Relaxed structures: Ba2Si

Films of Ba2Si with (001) faces were cut to different thicknesses. Each has the bulk's composition, and bare surfaces. The in-plane lattice was held at the bulk's, and all atoms relaxed.

Ba2Si (Pnma), relaxed in r2SCAN (our DFT code):
{"group": "Pnma", "cell": {"a": 8.465, "b": 5.412, "c": 10.118}, "sites": [["Ba", "4c", 0.0186, 0.25, 0.8286], ["Ba", "4c", 0.1463, 0.25, 0.4164], ["Si", "4c", 0.2492, 0.25, 0.0994]]}

Ba2Si (Pnma), relaxed in vdW-DF3-opt1 (Quantum ESPRESSO):
{"group": "Pnma", "cell": {"a": 8.278, "b": 5.292, "c": 10.003}, "sites": [["Ba", "4c", 0.0234, 0.25, 0.8265], ["Ba", "4c", 0.1469, 0.25, 0.4181], ["Si", "4c", 0.2484, 0.25, 0.1039]]}

Ba2Si (Pnma), relaxed in r2SCAN+D3(BJ) (our DFT code):
{"group": "Pnma", "cell": {"a": 8.379, "b": 5.372, "c": 10.063}, "sites": [["Ba", "4c", 0.0194, 0.25, 0.8271], ["Ba", "4c", 0.1475, 0.25, 0.4168], ["Si", "4c", 0.2488, 0.25, 0.1002]]}

The (001) surface of Ba2Si (Pnma), 5.0 Å film, relaxed in r2SCAN (our DFT code):
6
Lattice="8.4645 0 0 0 5.4127 0 0 0 16.4364" pbc="T T F"
Ba 0.769 1.353 6.738
Ba 5.001 4.06 6.738
Si 6.348 1.353 8.218
Si 2.116 4.06 8.218
Ba 3.464 1.353 9.699
Ba 7.696 4.06 9.699

The (001) surface of Ba2Si (Pnma), 5.0 Å film, relaxed in PBEsol (our DFT code):
6
Lattice="8.2819 0 0 0 5.2712 0 0 0 16.4364" pbc="T T F"
Ba 0.756 1.318 6.721
Ba 4.897 3.953 6.721
Si 6.211 1.318 8.218
Si 2.071 3.953 8.218
Ba 3.385 1.318 9.715
Ba 7.526 3.953 9.715

The (001) surface of Ba2Si (Pnma), 5.0 Å film, relaxed in vdW-DF3-opt1 (Quantum ESPRESSO):
6
Lattice="8.2781 0 0 0 5.2912 0 0 0 16.4364" pbc="T T F"
Ba 0.76 1.323 6.701
Ba 4.899 3.968 6.701
Si 6.209 1.323 8.218
Si 2.07 3.968 8.218
Ba 3.379 1.323 9.736
Ba 7.518 3.968 9.736

The (001) surface of Ba2Si (Pnma), 5.0 Å film, relaxed in r2SCAN+D3(BJ) (our DFT code):
6
Lattice="8.3776 0 0 0 5.3722 0 0 0 16.4364" pbc="T T F"
Ba 0.767 1.343 6.719
Ba 4.956 4.029 6.719
Si 6.283 1.343 8.218
Si 2.094 4.029 8.218
Ba 3.421 1.343 9.717
Ba 7.61 4.029 9.717

The (001) surface of Ba2Si (Pnma), 10.0 Å film, relaxed in r2SCAN (our DFT code):
12
Lattice="8.4645 0 0 0 5.4127 0 0 0 21.4151" pbc="T T F"
Ba 4.64 4.06 6.48
Ba 1.023 1.353 7.109
Si 6.257 1.353 7.501
Si 2.14 4.06 8.924
Ba 7.245 4.06 9.197
Ba 4.087 1.353 9.904
Ba 8.32 1.353 11.511
Ba 3.013 4.06 12.219
Si 6.372 4.06 12.491
Si 2.025 1.353 13.914
Ba 5.256 1.353 14.306
Ba 0.408 4.06 14.935

The (001) surface of Ba2Si (Pnma), 10.0 Å film, relaxed in PBEsol (our DFT code):
12
Lattice="8.2819 0 0 0 5.2712 0 0 0 21.4151" pbc="T T F"
Ba 4.484 3.953 6.525
Ba 1.038 1.318 7.181
Si 6.11 1.318 7.506
Si 2.082 3.953 9.016
Ba 7.073 3.953 9.19
Ba 4.059 1.318 9.976
Ba 8.2 1.318 11.439
Ba 2.932 3.953 12.225
Si 6.223 3.953 12.4
Si 1.969 1.318 13.909
Ba 5.179 1.318 14.234
Ba 0.343 3.953 14.89

The (001) surface of Ba2Si (Pnma), 10.0 Å film, relaxed in vdW-DF3-opt1 (Quantum ESPRESSO):
12
Lattice="8.2781 0 0 0 5.2912 0 0 0 21.4151" pbc="T T F"
Ba 4.462 3.968 6.479
Ba 1.058 1.323 7.157
Si 6.101 1.323 7.475
Si 2.084 3.968 9.016
Ba 7.058 3.968 9.17
Ba 4.071 1.323 9.983
Ba 8.21 1.323 11.432
Ba 2.919 3.968 12.245
Si 6.223 3.968 12.399
Si 1.962 1.323 13.94
Ba 5.197 1.323 14.258
Ba 0.323 3.968 14.936

The (001) surface of Ba2Si (Pnma), 10.0 Å film, relaxed in r2SCAN+D3(BJ) (our DFT code):
12
Lattice="8.3776 0 0 0 5.3722 0 0 0 21.4151" pbc="T T F"
Ba 4.578 4.029 6.463
Ba 1.034 1.343 7.114
Si 6.183 1.343 7.485
Si 2.117 4.029 8.948
Ba 7.157 4.029 9.19
Ba 4.065 1.343 9.928
Ba 8.254 1.343 11.487
Ba 2.968 4.029 12.225
Si 6.306 4.029 12.467
Si 1.994 1.343 13.93
Ba 5.223 1.343 14.301
Ba 0.389 4.029 14.952

The (001) surface of Ba2Si (Pnma), 14.9 Å film, relaxed in r2SCAN (our DFT code):
18
Lattice="8.4645 0 0 0 5.4127 0 0 0 26.3938" pbc="T T F"
Ba 4.661 4.06 6.444
Ba 1.11 1.353 7.12
Si 6.307 1.353 7.408
Si 2.189 4.06 8.959
Ba 7.308 4.06 9.086
Ba 4.251 1.353 9.904
Ba 0.049 1.353 11.466
Ba 2.992 4.06 12.276
Si 6.364 4.06 12.277
Si 2.101 1.353 14.117
Ba 5.472 1.353 14.118
Ba 8.415 4.06 14.928
Ba 4.214 4.06 16.49
Ba 1.156 1.353 17.308
Si 6.275 1.353 17.435
Si 2.157 4.06 18.985
Ba 7.355 4.06 19.274
Ba 3.803 1.353 19.95

The (001) surface of Ba2Si (Pnma), 14.9 Å film, relaxed in PBEsol (our DFT code):
18
Lattice="8.2819 0 0 0 5.2712 0 0 0 26.3938" pbc="T T F"
Ba 4.512 3.953 6.533
Ba 1.119 1.318 7.225
Si 6.163 1.318 7.465
Si 2.137 3.953 9.078
Ba 7.144 3.953 9.13
Ba 4.204 1.318 10.001
Ba 0.1 1.318 11.467
Si 6.225 3.953 12.245
Ba 2.917 3.953 12.314
Si 2.057 1.318 14.148
Ba 5.365 1.318 14.08
Ba 8.181 3.953 14.927
Ba 4.078 3.953 16.392
Ba 1.138 1.318 17.264
Si 6.145 1.318 17.316
Si 2.118 3.953 18.929
Ba 7.163 3.953 19.168
Ba 3.77 1.318 19.861

The (001) surface of Ba2Si (Pnma), 14.9 Å film, relaxed in vdW-DF3-opt1 (Quantum ESPRESSO):
18
Lattice="8.2781 0 0 0 5.2912 0 0 0 26.3938" pbc="T T F"
Ba 4.489 3.968 6.472
Ba 1.134 1.323 7.18
Si 6.153 1.323 7.427
Si 2.141 3.968 9.059
Ba 7.132 3.968 9.099
Ba 4.207 1.323 9.991
Ba 0.108 1.323 11.445
Si 6.227 3.968 12.233
Ba 2.903 3.968 12.316
Ba 5.375 1.323 14.078
Si 2.052 1.323 14.161
Ba 8.17 3.968 14.949
Ba 4.071 3.968 16.402
Ba 1.147 1.323 17.295
Si 6.137 1.323 17.334
Si 2.125 3.968 18.967
Ba 7.144 3.968 19.214
Ba 3.789 1.323 19.922

The (001) surface of Ba2Si (Pnma), 14.9 Å film, relaxed in r2SCAN+D3(BJ) (our DFT code):
18
Lattice="8.3776 0 0 0 5.3722 0 0 0 26.3938" pbc="T T F"
Ba 4.6 4.029 6.441
Ba 1.117 1.343 7.134
Si 6.233 1.343 7.41
Si 2.166 4.029 8.989
Ba 7.219 4.029 9.094
Ba 4.217 1.343 9.935
Ba 0.063 1.343 11.456
Ba 2.949 4.029 12.286
Si 6.3 4.029 12.269
Si 2.077 1.343 14.125
Ba 5.429 1.343 14.108
Ba 8.315 4.029 14.937
Ba 4.161 4.029 16.458
Ba 1.158 1.343 17.299
Si 6.211 1.343 17.405
Si 2.145 4.029 18.984
Ba 7.261 4.029 19.26
Ba 3.777 1.343 19.953

The (001) surface of Ba2Si (Pnma), 19.9 Å film, relaxed in r2SCAN (our DFT code):
24
Lattice="8.4645 0 0 0 5.4127 0 0 0 31.3725" pbc="T T F"
Ba 4.628 4.06 6.401
Ba 1.082 1.353 7.089
Si 6.276 1.353 7.357
Si 2.16 4.06 8.931
Ba 7.281 4.06 9.039
Ba 4.232 1.353 9.86
Ba 0.037 1.353 11.442
Si 6.331 4.06 12.215
Ba 2.948 4.06 12.255
Ba 5.433 1.353 14.033
Si 2.076 1.353 14.123
Ba 8.304 4.06 14.916
Ba 4.072 4.06 16.456
Si 6.309 1.353 17.249
Ba 1.2 1.353 17.34
Ba 7.18 4.06 19.117
Si 2.098 4.06 19.158
Ba 4.27 1.353 19.931
Ba 0 1.353 21.512
Ba 3.048 4.06 22.334
Si 6.392 4.06 22.441
Si 2.043 1.353 24.016
Ba 5.315 1.353 24.284
Ba 0.396 4.06 24.972

The (001) surface of Ba2Si (Pnma), 19.9 Å film, relaxed in PBEsol (our DFT code):
24
Lattice="8.2819 0 0 0 5.2712 0 0 0 31.3725" pbc="T T F"
Ba 4.48 3.953 6.53
Ba 1.089 1.318 7.233
Si 6.133 1.318 7.457
Si 2.107 3.953 9.092
Ba 7.117 3.953 9.123
Ba 4.181 1.318 9.995
Ba 0.086 1.318 11.481
Si 6.192 3.953 12.225
Ba 2.879 3.953 12.334
Ba 5.316 1.318 14.041
Si 2.029 1.318 14.193
Ba 8.081 3.953 14.942
Ba 3.94 3.953 16.431
Si 6.17 1.318 17.179
Ba 1.175 1.318 17.332
Ba 7.02 3.953 19.039
Si 2.051 3.953 19.148
Ba 4.227 1.318 19.892
Ba 0.04 1.318 21.378
Ba 2.976 3.953 22.249
Si 6.248 3.953 22.28
Si 1.992 1.318 23.916
Ba 5.23 1.318 24.14
Ba 0.339 3.953 24.843

The (001) surface of Ba2Si (Pnma), 19.9 Å film, relaxed in vdW-DF3-opt1 (Quantum ESPRESSO):
24
Lattice="8.2781 0 0 0 5.2912 0 0 0 31.3725" pbc="T T F"
Ba 4.46 3.968 6.451
Ba 1.105 1.323 7.163
Si 6.127 1.323 7.405
Si 2.113 3.968 9.055
Ba 7.106 3.968 9.076
Ba 4.184 1.323 9.965
Ba 0.092 1.323 11.44
Si 6.192 3.968 12.199
Ba 2.868 3.968 12.316
Ba 5.324 1.323 14.026
Si 2.022 1.323 14.189
Ba 8.076 3.968 14.943
Ba 3.936 3.968 16.43
Si 6.161 1.323 17.183
Ba 1.184 1.323 17.347
Ba 7.007 3.968 19.056
Si 2.053 3.968 19.173
Ba 4.231 1.323 19.932
Ba 0.045 1.323 21.407
Ba 2.967 3.968 22.296
Si 6.253 3.968 22.318
Si 1.988 1.323 23.967
Ba 5.244 1.323 24.209
Ba 0.321 3.968 24.922

The (001) surface of Ba2Si (Pnma), 19.9 Å film, relaxed in r2SCAN+D3(BJ) (our DFT code):
24
Lattice="8.3776 0 0 0 5.3722 0 0 0 31.3725" pbc="T T F"
Ba 4.567 4.029 6.412
Ba 1.089 1.343 7.116
Si 6.201 1.343 7.373
Si 2.137 4.029 8.975
Ba 7.192 4.029 9.061
Ba 4.196 1.343 9.905
Ba 0.051 1.343 11.445
Si 6.268 4.029 12.222
Ba 2.907 4.029 12.277
Ba 5.39 1.343 14.036
Si 2.054 1.343 14.14
Ba 8.213 4.029 14.935
Ba 4.024 4.029 16.437
Si 6.243 1.343 17.232
Ba 1.201 1.343 17.337
Ba 7.096 4.029 19.095
Si 2.08 4.029 19.151
Ba 4.24 1.343 19.927
Ba 0.008 1.343 21.467
Ba 3.003 4.029 22.311
Si 6.326 4.029 22.397
Si 2.012 1.343 23.999
Ba 5.277 1.343 24.256
Ba 0.378 4.029 24.96
